Crystal record: Sc2TaNbN4 (P-6m2)

The starting structure is that of ScTaN2 (P6_3/mmc), with half of the Ta replaced by Nb in one ordered arrangement.

VASP relaxed the cell in PBE, with PBE PAW potentials (N, Sc_sv, Nb_sv, Ta_pv), a 520 eV cutoff, Gaussian smearing of 0.02 eV. A copy was also relaxed with the machine-learned potential PET-MAD-S 1.6.

Computing times, on virtual CPUs of a shared server
Method | k-points | One run
PBE (VASP) | 10×10×3 | 76 s on 1 CPU
PET-MAD-S 1.6 | n/a | under 1 s on 1 CPU
One run is the wall time to compute the 8-atom cell from scratch, at fixed geometry with those k-points, plus any analysis of its bands, orbitals and charges, which differs between methods.

The crystal is hexagonal (P-6m2). Its primitive cell in JSON:
{"lattice_angstrom": [[3.0775, 0.0, 0.0], [-1.5387, 2.6652, 0.0], [0.0, 0.0, 10.6256]], "species": ["N", "N", "N", "N", "Sc", "Sc", "Nb", "Ta"], "fractional": [[0.6667, 0.3333, 0.8748], [0.3333, 0.6667, 0.6255], [0.3333, 0.6667, 0.3745], [0.6667, 0.3333, 0.1252], [0.0, 0.0, 0.2501], [0.0, 0.0, 0.7499], [0.6667, 0.3333, 0.5], [0.3333, 0.6667, 0.0]]}

Sc has 6 N at 2.21 to 2.22 Å; Ta has 6 N at 2.22 Å; Nb has 6 N at 2.22 Å.

Property | Method and value
Formation energy (eV/atom) | PBE gives −1.658, PET-MAD-S 1.6 gives −1.907
Volume per atom (Å³) | PBE gives 10.89, PET-MAD-S 1.6 gives 10.76
Bulk modulus (GPa) | PBE gives 268, PET-MAD-S 1.6 gives 249
Highest TO phonon at Γ (cm⁻¹) | PBE gives 668, PET-MAD-S 1.6 gives 682

It has no band gap in PBE.

At 0 K, PBE finds no imaginary vibration at the zone centre.